Relaxed structures: CdGeN2

The amount of Al in strained CdGeN2 was varied, by putting it in place of one Ge atom in cells of 36 and 16 atoms. In each cell the atoms and the lattice normal to the strained plane relaxed.

CdGeN2 (P3m1), under +1% of biaxial strain in the (0001) plane (on the ordered crystal's own axes), relaxed in PBE (VASP):
{"group": "P3m1", "cell": {"a": 3.36, "c": 5.815}, "sites": [["Cd", "1b", "1/3", "2/3", 0.5052], ["Ge", "1a", 0, 0, 0.0241], ["N", "1a", 0, 0, 0.329], ["N", "1b", "1/3", "2/3", 0.9017]]}

Al substituting for Ge in CdGeN2 (P3m1), under +1% of biaxial strain in the (0001) plane (on the ordered crystal's own axes), 11.1% Al, relaxed in PBE (VASP):
{"group": "R3m", "cell": {"a": 10.081, "c": 17.405}, "sites": [["Al", "3a", 0, 0, 0.8838], ["Cd", "9b", 0.1092, 0.2184, 0.7209], ["Cd", "9b", 0.1105, 0.5553, 0.0542], ["Cd", "9b", 0.1109, 0.5554, 0.7193], ["Ge", "3a", 0, 0, 0.2144], ["Ge", "3a", 0, 0, 0.548], ["Ge", "18c", 0.0007, 0.3364, 0.5482], ["N", "3a", 0, 0, 0.112], ["N", "3a", 0, 0, 0.4457], ["N", "3a", 0, 0, 0.78], ["N", "9b", 0.1094, 0.5547, 0.5873], ["N", "9b", 0.1095, 0.5547, 0.2546], ["N", "9b", 0.111, 0.2219, 0.2547], ["N", "18c", 0.001, 0.3341, 0.7789]]}

Al substituting for Ge in CdGeN2 (P3m1), under +1% of biaxial strain in the (0001) plane (on the ordered crystal's own axes), 25% Al, relaxed in PBE (VASP):
16
Lattice="1.6791 -2.9106 -5.7854 -1.6811 2.9095 -5.7854 3.3602 5.8201 0.0012" pbc="T T T"
Cd 1.701 2.922 -8.65
Cd 3.362 5.791 -8.632
N 0.007 -0.004 -6.326
N 1.677 2.908 -6.342
Ge 1.677 0.936 -5.678
Ge -0.031 3.895 -5.678
Ge 3.39 3.897 -5.67
Al 1.681 6.79 -5.701
N 1.678 0.961 -3.875
N -0.009 3.883 -3.875
N 3.367 3.884 -3.865
N 1.682 6.791 -3.881
Cd 1.675 2.907 -2.857
Cd 3.337 5.837 -2.847
N 1.672 2.906 -0.55
N 0.002 0.009 -0.541
